Sr2AgAuSb2 (P-6m2)

This crystal was built from Sr2AgAuBi2 (P-6m2; itself made from SrAgBi by substitution) by replacing Bi by Sb.

How was it computed?
We optimised the atoms and lattice with plane-wave PBE in GPAW, keeping the symmetry. For comparison we relaxed it with the machine-learned potential PET-OMat-S.

Computing times, on virtual CPUs of a shared server
Method | k-points | One run
PBE (GPAW) | 8×8×4 | 2.3 min on 2 CPUs
PET-OMat-S | n/a | under 1 s on 1 CPU
One run is the wall time to compute the 6-atom cell from scratch, at fixed geometry with those k-points, plus any analysis of its bands, orbitals and charges, which differs between methods.

The density of states is a broadened average over interpolated bands, and can be 20% or more from the value at the Fermi level itself. The orbitals' densities at the program's own Fermi level add up to more than the PBE density of states. Two such values in three are over 10% too low, and some by half.

What does the calculation predict?
Formation energy (eV/atom): PBE gives −0.827, PET-OMat-S gives −0.810
Volume per atom (Å³): PBE gives 28.97, PET-OMat-S gives 29.07
Bulk modulus (GPa): PET-OMat-S gives 45
Density of states at E_F (states/eV per atom): PBE gives 0.04

It has no band gap in PBE.

What is known of its stability?
At 0 K, PET-OMat-S finds no imaginary vibration in a supercell of 48 atoms.

Where are the atoms?
The crystal is hexagonal (P-6m2). Its primitive cell in POSCAR format:
Sr2AgAuSb2
1.0
4.7783 0 0
-2.3892 4.1382 0
0 0 8.7895
Sr Ag Au Sb
2 1 1 2
Direct
0.6667 0.3333 0.7492
0.6667 0.3333 0.2508
0 0 0
0.3333 0.6667 0.5
0 0 0.5
0.3333 0.6667 0